Crystal record: Ni2GeNb (Pmmn)

Ni2GeNb was modelled from Ni2GeSi (P21/m; itself made from NiSi by substitution) by replacing Si by Nb.

Structure relaxed by PBE in the program VASP. Relaxed separately: the machine-learned potential MACE-MPA-0.

Computing times, on virtual CPUs of a shared server
Method | k-points | One run
PBE (VASP) | 7×10×6 | 2 min on 4 CPUs
r2SCAN (VASP) | 7×10×6 | 2.4 min on 8 CPUs
MACE-MPA-0 | n/a | under 1 s on 1 CPU
One run is the wall time to compute the 8-atom cell from scratch, at fixed geometry with those k-points, plus any analysis of its bands, orbitals and charges, which differs between methods.

An atom moved by 0.9 Å as the cell relaxed, so its bonds may not be those that it was built with. The cell's proportions changed by 28% as it relaxed. The density of states is a broadened average over interpolated bands, and can be 20% or more from the value at the Fermi level itself. The properties listed below are for a state with no moment on Ni.

{"space_group": "Pmmn (No. 59, origin choice 1)", "abc_angstrom": [3.994, 5.148, 5.296], "angles": [90, 90, 90], "sites": [["Nb", "2a", 0, 0, 0.6109], ["Ni", "4e", 0, 0.2557, 0.1499], ["Ge", "2b", 0.5, 0, 0.2467]]}

Property | PBE | MACE-MPA-0
Formation energy (eV/atom) | −0.324 | −0.351
Volume per atom (Å³) | 13.61 | 13.57
Bulk modulus (GPa) | n/a | 184
Density of states at E_F (states/eV per atom) | 0.92 | n/a
Highest phonon at Γ (cm⁻¹) | n/a | 282

It has no band gap in PBE, and the states at the Fermi level are mainly Ni d and Nb d.

At 0 K, local-orbital PBEsol in the program CP2K finds no imaginary vibration at the zone centre.